Relaxed structures from a DFT study of interstitial H in GeAsSe (Pnna)

They can include metastable forms and reference structures, such as a clean host or a free molecule. Learned potentials proposed many of the starting structures, and made any amorphous part.

A periodic cell (As16Ge16HSe16, charge -1), relaxed in r2SCAN+rVV10:
49
Lattice="10.1717 0 0 0 10.1885 0 0 0 11.9088" pbc="T T T"
Se 1.807 1.656 1.247
H 4.693 1.416 1.315
Se 7.439 1.425 1.388
Se 0.343 8.545 1.391
Se 5.545 8.518 1.366
As 4.716 4.323 1.454
As 2.905 5.95 1.547
As 8.069 5.929 1.645
As 9.801 4.184 1.658
Ge 3.873 2.208 2.394
Ge 1.228 0.018 2.833
Ge 6.432 10.093 2.912
Ge 4.026 7.607 2.963
Ge 8.721 2.498 3.065
Ge 9.177 7.56 3.09
Ge 1.375 4.952 3.244
Ge 6.325 5.057 3.165
As 4.68 0.919 4.35
As 2.954 9.323 4.354
As 9.804 0.851 4.531
Se 2.356 3.345 4.545
As 8.08 9.236 4.515
Se 7.207 3.44 4.652
Se 0.456 6.595 4.7
Se 5.385 6.625 4.668
Se 9.848 3.578 7.221
Se 7.979 6.707 7.229
Se 4.664 3.533 7.261
Se 2.859 6.705 7.287
As 2.129 0.924 7.513
As 7.185 0.927 7.462
As 0.398 9.337 7.502
As 5.443 9.352 7.453
Ge 8.877 5.117 8.724
Ge 3.774 5.117 8.77
Ge 1.014 2.598 8.93
Ge 6.102 2.598 8.918
Ge 6.548 7.675 8.872
Ge 1.477 7.683 8.964
Ge 3.796 0.036 9.101
Ge 8.853 0.043 9.052
As 7.191 4.286 10.348
As 5.456 6.027 10.33
As 2.085 4.275 10.386
As 0.341 6.007 10.354
Se 9.692 1.673 10.543
Se 7.955 8.639 10.543
Se 4.701 1.635 10.584
Se 2.908 8.64 10.614

A periodic cell (As32Ge32HSe32, charge -1), relaxed in r2SCAN+rVV10:
97
Lattice="10.1717 10.1885 0 10.1717 -10.1885 0 10.1717 0 -11.9088" pbc="T T T"
Se 12.032 1.618 -10.675
Se 25.796 -1.656 -10.577
H 14.94 1.39 -10.637
Se 17.645 1.412 -10.55
Se 27.645 1.53 -10.56
Se 22.55 1.554 -10.567
Se 15.737 -1.671 -10.536
Se 20.726 -1.619 -10.54
As 14.873 4.314 -10.467
Se 20.695 8.538 -10.549
As 14.898 -5.983 -10.332
As 19.975 -6.007 -10.283
As 23.225 -4.257 -10.302
As 13.144 -4.242 -10.345
As 18.25 -4.241 -10.288
As 19.979 4.171 -10.31
As 18.229 5.906 -10.318
Ge 14.088 2.163 -9.577
Ge 26.722 -0.067 -9.092
Ge 11.419 -0.004 -9.092
Ge 21.655 -0.033 -9.062
Ge 16.634 -0.089 -9.007
Ge 18.865 -7.68 -8.884
Ge 14.236 -2.561 -8.918
Ge 24.378 -2.608 -8.905
Ge 18.919 2.485 -8.872
Ge 23.972 2.525 -8.921
Ge 19.291 7.59 -8.882
Ge 19.379 -2.613 -8.837
Ge 16.505 5.024 -8.767
Ge 16.554 -5.1 -8.715
Ge 21.645 5.088 -8.732
Ge 21.692 -5.285 -8.627
As 14.866 0.935 -7.594
As 8.022 -0.921 -7.462
As 23.326 -0.912 -7.469
As 13.153 -0.842 -7.54
As 25.064 0.843 -7.502
As 18.304 -0.931 -7.399
As 9.776 0.833 -7.449
As 20.028 0.845 -7.42
Se 12.413 3.267 -7.32
Se 17.414 3.424 -7.28
Se 22.571 3.497 -7.256
Se 15.629 6.619 -7.253
Se 17.429 -6.717 -7.237
Se 20.799 -3.585 -7.211
Se 10.548 -3.539 -7.219
Se 15.604 -3.531 -7.219
Se 9.826 3.525 -4.653
Se 19.986 3.513 -4.657
Se 14.883 -6.675 -4.649
Se 7.978 -3.517 -4.624
Se 13.056 -3.515 -4.612
Se 18.183 -3.512 -4.639
Se 14.847 3.478 -4.644
Se 13.074 6.68 -4.61
As 5.47 -0.89 -4.386
As 10.561 -0.888 -4.383
As 15.616 -0.89 -4.417
As 20.732 -0.906 -4.384
As 7.218 0.857 -4.402
As 12.306 0.863 -4.406
As 17.361 0.854 -4.433
As 22.465 0.852 -4.394
Ge 8.894 -5.108 -3.145
Ge 13.975 -5.105 -3.132
Ge 8.892 5.078 -3.141
Ge 13.978 5.079 -3.138
Ge 11.199 -7.649 -2.976
Ge 6.573 -2.554 -2.957
Ge 16.738 -2.557 -3.002
Ge 16.29 2.543 -2.994
Ge 6.127 2.55 -2.989
Ge 11.218 2.552 -2.988
Ge 11.656 -2.549 -2.944
Ge 11.668 7.635 -2.938
Ge 3.799 -0.003 -2.791
Ge 8.892 0.003 -2.792
Ge 13.972 -0.002 -2.792
Ge 19.037 0 -2.826
As 12.299 -5.985 -1.529
As 10.557 -4.232 -1.533
As 15.65 -4.21 -1.546
As 7.212 4.219 -1.536
As 12.305 4.213 -1.531
As 17.39 4.204 -1.546
As 10.558 5.958 -1.53
As 15.65 5.956 -1.538
Se 9.726 -8.569 -1.34
Se 2.895 -1.572 -1.275
Se 7.985 -1.586 -1.298
Se 13.07 -1.584 -1.288
Se 18.125 -1.576 -1.327
Se 4.713 1.603 -1.326
Se 9.802 1.605 -1.313
Se 14.904 1.581 -1.305

A periodic cell (As16Ge16HSe16, atomic moments summing to 0.6 μB), relaxed in r2SCAN+rVV10:
49
Lattice="10.1717 0 0 0 10.1885 0 0 0 11.9088" pbc="T T T"
Se 2.199 1.597 1.331
Se 7.274 1.605 1.339
Se 0.408 8.573 1.311
Se 5.431 8.634 1.304
As 4.734 4.201 1.583
As 9.828 4.196 1.605
As 2.986 5.925 1.552
As 8.089 5.919 1.576
Ge 6.368 0.001 2.812
Ge 1.282 10.184 2.803
Ge 3.619 2.533 2.999
Ge 8.697 2.535 3.01
Ge 4.042 7.639 2.963
Ge 9.161 7.626 2.974
Ge 1.315 5.098 3.19
Ge 6.391 5.09 3.185
As 9.778 0.846 4.421
As 4.693 0.851 4.428
As 2.935 9.293 4.407
As 8.029 9.277 4.399
Se 5.467 6.706 4.636
Se 2.228 3.506 4.669
Se 7.3 3.506 4.677
Se 0.398 6.701 4.66
Se 2.752 6.626 7.136
Se 4.709 3.449 7.225
Se 9.852 3.461 7.25
Se 7.951 6.64 7.287
As 2.196 0.887 7.509
As 7.241 0.888 7.518
As 0.416 9.344 7.491
As 5.529 9.275 7.543
Ge 3.732 5.098 8.643
Ge 8.929 5.048 8.722
Ge 6.112 2.545 8.938
Ge 1.091 2.551 8.947
Ge 1.48 7.63 8.883
Ge 6.651 7.639 9.012
Ge 8.928 0.031 9.106
Ge 3.839 10.165 9.114
As 0.364 5.982 10.322
As 7.331 4.13 10.358
As 2.119 4.27 10.36
As 5.653 5.914 10.472
Se 2.938 8.526 10.547
Se 4.697 1.607 10.606
Se 9.848 1.601 10.601
Se 8.078 8.63 10.621
H 6.481 6.48 11.693

A periodic cell (As16Ge16HSe16, atomic moments summing to 0.6 μB), relaxed in r2SCAN+rVV10:
49
Lattice="10.1717 0 0 0 10.1885 0 0 0 11.9088" pbc="T T T"
Se 0.4 8.607 1.326
Se 5.524 8.618 1.305
Se 2.163 1.617 1.354
Se 7.284 1.564 1.353
As 4.706 4.217 1.486
As 8.135 5.935 1.534
As 2.97 5.955 1.52
As 9.856 4.185 1.596
Ge 1.298 0.007 2.834
Ge 4.063 7.653 2.914
Ge 6.374 10.181 2.869
Ge 3.658 2.538 2.995
Ge 8.708 2.53 2.995
Ge 9.173 7.628 2.984
Ge 6.386 5.094 3.067
Ge 1.345 5.091 3.183
As 9.792 0.876 4.447
As 2.964 9.267 4.41
As 8.062 9.279 4.433
As 4.691 0.844 4.489
Se 7.266 3.526 4.611
Se 5.472 6.675 4.572
Se 2.276 3.543 4.689
Se 0.406 6.681 4.665
Se 9.778 3.545 7.337
H 6.624 5.386 7.26
Se 7.683 6.468 7.33
Se 3.029 6.664 7.335
Se 4.887 3.651 7.376
As 5.557 9.494 7.363
As 2.161 0.977 7.465
As 7.305 1.005 7.529
As 0.463 9.354 7.45
Ge 3.859 5.119 8.945
Ge 8.888 5.067 8.911
Ge 1.573 7.708 8.894
Ge 3.861 0.074 9.012
Ge 1.056 2.584 8.976
Ge 8.964 0.029 9.077
Ge 6.214 2.571 9.071
Ge 6.321 7.757 9.094
As 2.078 4.281 10.428
As 0.41 6.1 10.355
Se 8.138 8.519 10.49
Se 4.67 1.636 10.605
Se 9.876 1.567 10.641
As 7.273 4.201 10.564
As 5.49 5.885 10.626
Se 2.968 8.681 10.552

A periodic cell (As16Ge16HSe16, atomic moments summing to 0.5 μB), relaxed in r2SCAN+rVV10:
49
Lattice="10.1717 0 0 0 10.1885 0 0 0 11.9088" pbc="T T T"
H 1.793 7.082 1.137
Se 2.131 1.619 1.348
Se 5.515 8.583 1.309
Se 0.106 8.819 1.282
Se 7.315 1.563 1.399
As 5.006 3.877 1.485
As 2.868 6.005 1.504
As 9.801 4.174 1.613
As 8.073 5.92 1.572
Ge 1.217 0.025 2.831
Ge 4.021 7.632 2.898
Ge 6.35 10.165 2.862
Ge 3.646 2.509 2.951
Ge 9.08 7.659 2.988
Ge 8.705 2.535 3.084
Ge 6.387 4.998 3.132
Ge 1.289 5.134 3.155
As 4.634 0.826 4.426
As 2.898 9.245 4.371
As 9.765 0.852 4.506
As 7.988 9.282 4.477
Se 2.33 3.614 4.625
Se 5.357 6.583 4.568
Se 0.389 6.751 4.624
Se 7.321 3.537 4.734
Se 2.894 6.697 7.247
Se 7.978 6.689 7.232
Se 4.724 3.515 7.274
Se 9.848 3.529 7.254
As 2.177 0.922 7.521
As 7.242 0.92 7.516
As 5.492 9.345 7.491
As 0.423 9.354 7.499
Ge 3.809 5.12 8.744
Ge 8.898 5.113 8.725
Ge 1.502 7.672 8.919
Ge 6.587 7.664 8.901
Ge 1.06 2.584 8.951
Ge 6.133 2.577 8.959
Ge 3.835 0.023 9.117
Ge 8.916 0.034 9.1
As 0.38 6.007 10.325
As 5.478 6.01 10.333
As 2.13 4.284 10.371
As 7.22 4.28 10.362
Se 4.718 1.622 10.622
Se 9.787 1.643 10.599
Se 2.913 8.619 10.592
Se 8.001 8.614 10.565

A periodic cell (As16Ge16HSe16, charge +1), relaxed in HSE06:
49
Lattice="10.1717 0 0 0 10.1885 0 0 0 11.9088" pbc="T T T"
Se 2.157 1.59 1.303
Se 7.249 1.581 1.327
Se 5.478 8.545 1.281
Se 0.373 8.559 1.258
As 2.986 5.887 1.543
As 8.066 5.883 1.543
As 4.729 4.175 1.571
As 9.8 4.163 1.581
Ge 1.268 10.15 2.745
Ge 6.362 10.142 2.768
Ge 4.065 7.592 2.928
Ge 9.147 7.598 2.914
Ge 3.595 2.506 2.951
Ge 8.671 2.506 2.984
Ge 1.296 5.063 3.145
Ge 6.386 5.063 3.158
As 2.929 9.254 4.323
As 8.03 9.251 4.343
As 4.671 0.812 4.35
As 9.772 0.81 4.359
Se 2.223 3.485 4.621
Se 7.278 3.473 4.641
Se 0.393 6.687 4.586
Se 5.468 6.674 4.607
H 2.435 1.271 6.558
Se 9.776 3.529 7.239
Se 2.863 6.706 7.237
Se 8.062 6.779 7.236
Se 4.638 3.476 7.261
As 5.506 9.354 7.438
As 7.228 0.941 7.484
As 0.327 9.293 7.506
As 2.027 0.807 7.931
Ge 3.773 5.116 8.71
Ge 8.875 5.144 8.716
Ge 6.092 2.588 8.91
Ge 1.489 7.643 8.916
Ge 6.592 7.672 8.871
Ge 0.917 2.708 9.009
Ge 8.838 0.037 9.106
Ge 3.983 10.119 9.194
As 7.177 4.295 10.296
As 0.341 6.024 10.336
As 5.448 6.017 10.265
As 2.106 4.329 10.377
Se 4.727 1.626 10.61
Se 9.732 1.63 10.605
Se 2.902 8.585 10.591
Se 7.946 8.629 10.567

A periodic cell (As16Ge16HSe16, net moment 1 μB), relaxed in HSE06:
49
Lattice="10.1717 0 0 0 10.1885 0 0 0 11.9088" pbc="T T T"
Se 2.164 1.577 1.345
Se 7.282 1.564 1.318
Se 0.411 8.542 1.31
Se 5.488 8.548 1.285
As 2.976 5.904 1.544
As 4.709 4.179 1.595
As 9.81 4.179 1.602
As 8.078 5.903 1.558
Ge 1.274 10.151 2.803
Ge 6.359 10.154 2.773
Ge 4.065 7.608 2.933
Ge 3.593 2.508 2.997
Ge 8.681 2.505 2.986
Ge 9.161 7.599 2.956
Ge 1.312 5.067 3.171
Ge 6.388 5.065 3.158
As 4.705 0.836 4.398
As 9.774 0.833 4.404
As 2.965 9.273 4.367
As 8.032 9.271 4.353
Se 7.274 3.467 4.638
Se 0.384 6.659 4.634
Se 5.466 6.671 4.608
Se 2.211 3.485 4.66
H 9.413 8.174 7.123
Se 7.704 6.457 7.248
Se 9.745 3.474 7.312
Se 2.943 6.674 7.264
Se 4.78 3.538 7.36
As 0.302 9.252 7.442
As 2.443 1.225 7.458
As 5.497 9.35 7.54
As 7.226 0.928 7.57
Ge 3.794 5.116 8.808
Ge 8.834 5.077 8.777
Ge 1.482 7.657 8.847
Ge 1.079 2.588 8.918
Ge 6.532 7.635 8.949
Ge 3.832 0.11 9.093
Ge 6.146 2.569 9.056
Ge 8.908 10.161 9.084
As 0.348 6.046 10.292
As 2.058 4.309 10.362
As 5.435 6.003 10.411
As 7.192 4.291 10.452
Se 8.037 8.534 10.545
Se 2.823 8.692 10.5
Se 9.903 1.508 10.562
Se 4.741 1.589 10.686

A periodic cell (As16Ge16HSe16, charge -1), relaxed in HSE06:
49
Lattice="10.1717 0 0 0 10.1885 0 0 0 11.9088" pbc="T T T"
H 0.35 5.739 0.626
Se 5.488 8.631 1.265
Se 2.061 1.523 1.414
Se 7.435 1.572 1.443
As 9.947 4.49 1.356
Se 0.331 8.542 1.379
As 3.088 5.874 1.526
As 4.755 4.09 1.595
As 7.975 5.887 1.641
Ge 6.413 10.178 2.798
Ge 4.131 7.599 2.9
Ge 1.19 10.108 2.927
Ge 3.554 2.47 2.985
Ge 9.085 7.562 3.009
Ge 1.348 5.118 3.105
Ge 8.871 2.567 3.178
Ge 6.4 4.888 3.24
As 4.679 0.805 4.378
As 2.976 9.196 4.365
As 7.936 9.152 4.44
As 9.682 0.664 4.575
Se 2.183 3.513 4.612
Se 5.487 6.61 4.574
Se 0.404 6.654 4.625
Se 7.1 3.251 4.756
Se 9.769 3.467 7.229
Se 3.047 6.73 7.215
Se 7.926 6.659 7.203
Se 4.727 3.5 7.309
As 0.468 9.392 7.391
As 7.251 0.924 7.52
As 2.208 0.955 7.469
As 5.518 9.358 7.508
Ge 3.838 5.129 8.746
Ge 8.88 5.1 8.672
Ge 1.567 7.711 8.789
Ge 1.05 2.591 8.89
Ge 6.609 7.663 8.9
Ge 8.968 0.016 9.038
Ge 6.143 2.568 8.974
Ge 3.833 0.043 9.094
As 0.403 6.074 10.162
As 2.095 4.318 10.286
As 7.241 4.283 10.342
As 5.502 6.008 10.333
Se 9.834 1.61 10.545
Se 2.925 8.607 10.53
Se 8.092 8.584 10.506
Se 4.715 1.614 10.613

A periodic cell (As16Ge16HSe16, charge +1), relaxed in DD-RSH-CAM:
49
Lattice="10.1717 0 0 0 10.1885 0 0 0 11.9088" pbc="T T T"
Se 2.156 1.591 1.301
Se 7.247 1.581 1.326
Se 5.479 8.545 1.279
Se 0.374 8.559 1.256
As 2.985 5.888 1.536
As 8.065 5.883 1.535
As 4.73 4.174 1.565
As 9.801 4.161 1.575
Ge 1.267 10.15 2.745
Ge 6.362 10.142 2.768
Ge 4.067 7.591 2.928
Ge 9.149 7.597 2.914
Ge 3.593 2.505 2.951
Ge 8.669 2.506 2.985
Ge 1.297 5.062 3.145
Ge 6.387 5.063 3.158
As 8.03 9.249 4.35
As 2.928 9.252 4.33
As 4.671 0.813 4.357
As 9.773 0.811 4.367
Se 2.224 3.486 4.624
Se 7.279 3.474 4.644
Se 0.394 6.686 4.588
Se 5.47 6.674 4.61
H 2.438 1.275 6.552
Se 9.776 3.529 7.238
Se 2.863 6.704 7.235
Se 8.061 6.778 7.233
Se 4.636 3.475 7.26
As 5.505 9.354 7.432
As 7.229 0.943 7.478
As 0.328 9.293 7.499
As 2.026 0.808 7.923
Ge 3.772 5.115 8.71
Ge 8.874 5.144 8.716
Ge 6.09 2.589 8.911
Ge 1.49 7.642 8.916
Ge 6.594 7.672 8.871
Ge 0.916 2.709 9.011
Ge 8.838 0.037 9.106
Ge 3.982 10.12 9.193
As 7.177 4.294 10.303
As 0.339 6.026 10.343
As 5.447 6.019 10.271
As 2.106 4.329 10.386
Se 4.726 1.626 10.613
Se 9.732 1.63 10.607
Se 2.904 8.584 10.591
Se 7.948 8.628 10.568

A periodic cell (As16Ge16HSe16, net moment 1 μB), relaxed in DD-RSH-CAM:
49
Lattice="10.1717 0 0 0 10.1885 0 0 0 11.9088" pbc="T T T"
Se 2.163 1.578 1.345
Se 7.28 1.565 1.317
Se 0.414 8.542 1.309
Se 5.489 8.548 1.283
As 2.977 5.904 1.537
As 4.711 4.177 1.589
As 9.811 4.178 1.596
As 8.078 5.904 1.551
Ge 1.275 10.151 2.804
Ge 6.359 10.154 2.773
Ge 4.067 7.608 2.933
Ge 3.591 2.508 2.998
Ge 8.68 2.505 2.987
Ge 9.163 7.599 2.956
Ge 1.312 5.067 3.171
Ge 6.389 5.066 3.158
As 4.705 0.836 4.405
As 9.774 0.834 4.411
As 2.964 9.271 4.374
As 8.031 9.269 4.36
Se 7.274 3.469 4.641
Se 0.384 6.659 4.636
Se 5.466 6.671 4.61
Se 2.211 3.486 4.662
H 9.415 8.175 7.118
Se 7.705 6.457 7.245
Se 9.743 3.473 7.311
Se 2.943 6.673 7.261
Se 4.78 3.538 7.358
As 0.304 9.253 7.436
As 2.438 1.221 7.453
As 5.497 9.35 7.534
As 7.227 0.93 7.563
Ge 3.794 5.115 8.808
Ge 8.834 5.077 8.777
Ge 1.485 7.658 8.847
Ge 1.077 2.588 8.919
Ge 6.533 7.634 8.948
Ge 3.832 0.11 9.093
Ge 6.144 2.569 9.057
Ge 8.908 10.162 9.084
As 0.347 6.048 10.297
As 2.058 4.308 10.369
As 5.433 6.006 10.417
As 7.192 4.292 10.458
Se 8.039 8.534 10.546
Se 2.825 8.69 10.502
Se 9.901 1.509 10.565
Se 4.739 1.589 10.687

A periodic cell (As16Ge16HSe16, charge -1), relaxed in DD-RSH-CAM:
49
Lattice="10.1717 0 0 0 10.1885 0 0 0 11.9088" pbc="T T T"
H 0.349 5.732 0.625
Se 5.49 8.633 1.263
Se 2.059 1.523 1.412
Se 7.432 1.575 1.439
As 9.947 4.484 1.357
Se 0.331 8.54 1.377
As 3.086 5.874 1.518
As 4.755 4.088 1.589
As 7.976 5.885 1.635
Ge 6.414 10.181 2.798
Ge 4.134 7.598 2.898
Ge 1.191 10.107 2.925
Ge 3.551 2.47 2.985
Ge 9.087 7.559 3.01
Ge 1.348 5.117 3.107
Ge 8.868 2.569 3.176
Ge 6.399 4.888 3.239
As 4.68 0.807 4.385
As 2.976 9.195 4.37
As 7.936 9.151 4.445
As 9.683 0.667 4.578
Se 2.185 3.514 4.617
Se 5.488 6.61 4.575
Se 0.406 6.655 4.629
Se 7.1 3.252 4.758
Se 9.769 3.468 7.227
Se 3.049 6.729 7.212
Se 7.926 6.658 7.201
Se 4.726 3.5 7.307
As 0.469 9.392 7.384
As 7.252 0.926 7.515
As 2.209 0.957 7.463
As 5.518 9.358 7.501
Ge 3.837 5.129 8.746
Ge 8.88 5.1 8.673
Ge 1.569 7.711 8.788
Ge 1.048 2.592 8.89
Ge 6.611 7.663 8.9
Ge 8.969 0.015 9.038
Ge 6.141 2.569 8.975
Ge 3.833 0.043 9.094
As 0.401 6.077 10.169
As 2.094 4.318 10.294
As 5.501 6.009 10.339
As 7.242 4.282 10.35
Se 9.832 1.61 10.547
Se 2.928 8.606 10.531
Se 8.093 8.584 10.507
Se 4.713 1.615 10.614

A periodic cell (As16Ge16HSe16, net moment 1 μB), relaxed in HSE06:
49
Lattice="10.1717 0 0 0 10.1885 0 0 0 11.9088" pbc="T T T"
H 1.822 7.054 1.112
Se 5.531 8.571 1.318
Se 0.104 8.81 1.287
Se 2.108 1.625 1.363
Se 7.299 1.563 1.42
As 5.023 3.854 1.494
As 2.877 5.999 1.504
As 9.791 4.171 1.634
As 8.075 5.913 1.598
Ge 1.207 0.017 2.826
Ge 3.641 2.495 2.944
Ge 4.031 7.626 2.889
Ge 6.348 10.154 2.867
Ge 9.085 7.661 2.989
Ge 8.693 2.529 3.09
Ge 6.387 4.99 3.139
Ge 1.292 5.138 3.146
As 2.9 9.24 4.345
As 4.625 0.81 4.415
As 9.759 0.844 4.497
As 7.995 9.283 4.472
Se 2.327 3.608 4.598
Se 5.357 6.58 4.555
Se 0.411 6.768 4.601
Se 7.311 3.523 4.729
Se 7.994 6.705 7.243
Se 4.712 3.506 7.295
Se 9.829 3.519 7.27
Se 2.913 6.715 7.263
As 2.165 0.922 7.542
As 7.233 0.921 7.538
As 0.423 9.361 7.512
As 5.495 9.356 7.505
Ge 3.808 5.124 8.745
Ge 8.897 5.119 8.723
Ge 1.516 7.683 8.919
Ge 6.601 7.675 8.899
Ge 1.045 2.588 8.956
Ge 6.123 2.581 8.968
Ge 3.837 0.034 9.12
Ge 8.918 0.041 9.105
As 7.21 4.297 10.342
As 0.38 6.018 10.307
As 5.478 6.021 10.315
As 2.117 4.298 10.35
Se 4.709 1.631 10.62
Se 9.78 1.651 10.596
Se 2.93 8.619 10.579
Se 8.017 8.612 10.555

A periodic cell (As16Ge16HSe16, net moment 1 μB), relaxed in DD-RSH-CAM:
49
Lattice="10.1717 0 0 0 10.1885 0 0 0 11.9088" pbc="T T T"
H 1.821 7.056 1.111
Se 5.527 8.576 1.315
Se 0.104 8.812 1.286
Se 2.11 1.625 1.361
Se 7.304 1.562 1.416
As 5.014 3.862 1.492
As 2.876 6 1.496
As 9.79 4.17 1.626
As 8.07 5.917 1.589
Ge 1.208 0.018 2.825
Ge 3.636 2.499 2.948
Ge 4.035 7.624 2.889
Ge 6.349 10.156 2.865
Ge 9.088 7.659 2.988
Ge 8.692 2.529 3.092
Ge 6.388 4.99 3.14
Ge 1.292 5.134 3.145
As 2.898 9.237 4.348
As 4.622 0.807 4.417
As 9.756 0.838 4.503
As 7.993 9.279 4.476
Se 2.321 3.606 4.605
Se 5.362 6.582 4.556
Se 0.414 6.764 4.601
Se 7.308 3.521 4.732
Se 7.998 6.707 7.239
Se 4.709 3.508 7.294
Se 9.826 3.52 7.269
Se 2.917 6.717 7.261
As 2.167 0.925 7.537
As 7.237 0.925 7.533
As 0.426 9.365 7.507
As 5.499 9.359 7.501
Ge 3.808 5.125 8.747
Ge 8.896 5.12 8.724
Ge 1.518 7.682 8.917
Ge 6.603 7.673 8.898
Ge 1.043 2.589 8.955
Ge 6.121 2.582 8.967
Ge 3.837 0.033 9.12
Ge 8.917 0.039 9.106
As 0.38 6.02 10.314
As 5.478 6.022 10.324
As 2.119 4.293 10.359
As 7.213 4.293 10.35
Se 4.711 1.628 10.621
Se 9.782 1.647 10.598
Se 2.929 8.618 10.581
Se 8.015 8.611 10.557
